Computed properties of BV2 (P-3m1)

BV2 was derived from CV2 (P-3m1) by replacing C by B.

Method
We optimised the atoms and lattice with plane-wave PBEsol, keeping the symmetry. For comparison we relaxed it with the machine-learned potential PET-OMAD-S.

Computing times, on virtual CPUs of a shared Intel Xeon (Granite Rapids) server
Method | k-points | One run
PBEsol | 16×16×9 | 18 s on 1 CPU
r2SCAN | 16×16×9 | 72 s on 1 CPU
PET-OMAD-S | n/a | under 1 s on 1 CPU
One run is the wall time to compute the 3-atom cell from scratch, at fixed geometry with those k-points, plus any analysis of its bands, orbitals and charges, which differs between methods.

A machine-learned potential finds that this structure, once disturbed, distorts and gains at least 22 meV per atom. PBEsol: This metal's shear constants change too much with the k-mesh or smearing to give. The plasma energy is the unscreened one, from the bands' slopes on the Fermi surface, which was sampled on a fine grid of its own, and not on the k-mesh. It is not the plasmon's energy, which is shifted by transitions between bands. Among metals that have been measured, Drude fits to optical data mostly come within 10% of such values for simple and noble metals. They are up to about 40% lower for transition metals and their compounds, and lower still for strongly correlated ones. The mean over directions is a root mean square. The product ρλ of resistivity and mean free path follows from the Fermi surface alone, which was sampled on a fine grid of its own, and not on the k-mesh. It assumes one mean free path λ for all electrons, and gives neither ρ nor λ by itself. The smaller it is, the less resistivity a thin film's or wire's surfaces add. As a guide to real films it is rough: among metals that have been measured, fits to resistivity against thickness match it for some, and are larger for most, at times tenfold. The mean over directions is a harmonic one, and can be far from the value in any one direction: here the values in the basal plane and along c differ by a factor of up to 2.0.

Structure
The crystal is trigonal (P-3m1). Its primitive cell in extended XYZ format, in Å:
3
Lattice="2.909 0 0 -1.4545 2.5192 0 0 0 4.5372" pbc="T T T"
B 0 0 0
V 1.454 0.84 3.301
V 0 1.679 1.236

Properties
Formation energy (eV/atom): PBEsol gives −0.183, PET-OMAD-S gives −0.213
Volume per atom (Å³): PBEsol gives 11.08, PET-OMAD-S gives 11.09
Drude plasma energy (mean over directions), in eV: PBEsol gives 4.45
Resistivity times mean free path, ρλ (mean over directions), in 10⁻¹⁶ Ω m²: PBEsol gives 8.6

It has no band gap in PBEsol, and the states at the Fermi level are mainly V d.

Stability
At 0 K, PET-OMAD-S finds no imaginary vibration in a supercell of 24 atoms.